Relaxed structures: Au

In pure Au, one Au atom in 36 was replaced by Ni, Pd or In. All runs used one cell of 36 atoms, in which the atoms and the lattice relaxed.

Ni substituting for Au in Au (P63/mmc), 1 in 36, relaxed in PBEsol (VASP):
{"group": "P-6m2", "cell": {"a": 8.491, "c": 9.724}, "sites": [["Au", "1b", 0, 0, 0.5], ["Au", "1c", "1/3", "2/3", 0], ["Au", "1d", "1/3", "2/3", 0.5], ["Au", "1e", "2/3", "1/3", 0], ["Au", "1f", "2/3", "1/3", 0.5], ["Au", "6l", 0.3281, 0.0005, 0], ["Au", "6m", 0.0007, 0.3331, 0.5], ["Au", "6n", 0.1097, 0.2193, 0.2445], ["Au", "6n", 0.1111, 0.5555, 0.249], ["Au", "6n", 0.4446, 0.2223, 0.2503], ["Ni", "1a", 0, 0, 0]]}

Pd substituting for Au in Au (P63/mmc), 1 in 36, relaxed in PBEsol (VASP):
{"group": "P-6m2", "cell": {"a": 8.505, "c": 9.742}, "sites": [["Au", "1b", 0, 0, 0.5], ["Au", "1c", "1/3", "2/3", 0], ["Au", "1d", "1/3", "2/3", 0.5], ["Au", "1e", "2/3", "1/3", 0], ["Au", "1f", "2/3", "1/3", 0.5], ["Au", "6l", 0.3317, 0.0002, 0], ["Au", "6m", 0.0003, 0.3332, 0.5], ["Au", "6n", 0.1105, 0.221, 0.2476], ["Au", "6n", 0.1111, 0.5555, 0.2497], ["Au", "6n", 0.4445, 0.2222, 0.2501], ["Pd", "1a", 0, 0, 0]]}

In substituting for Au in Au (P63/mmc), 1 in 36, relaxed in PBEsol (VASP):
{"group": "P-6m2", "cell": {"a": 8.612, "c": 9.579}, "sites": [["Au", "1b", 0, 0, 0.5], ["Au", "1c", "1/3", "2/3", 0], ["Au", "1d", "1/3", "2/3", 0.5], ["Au", "1e", "2/3", "1/3", 0], ["Au", "1f", "2/3", "1/3", 0.5], ["Au", "6l", 0.0002, 0.3339, 0], ["Au", "6m", 0.3338, 0.0004, 0.5], ["Au", "6n", 0.1113, 0.5556, 0.2499], ["Au", "6n", 0.1116, 0.2233, 0.2507], ["Au", "6n", 0.4446, 0.2223, 0.2495], ["In", "1a", 0, 0, 0]]}
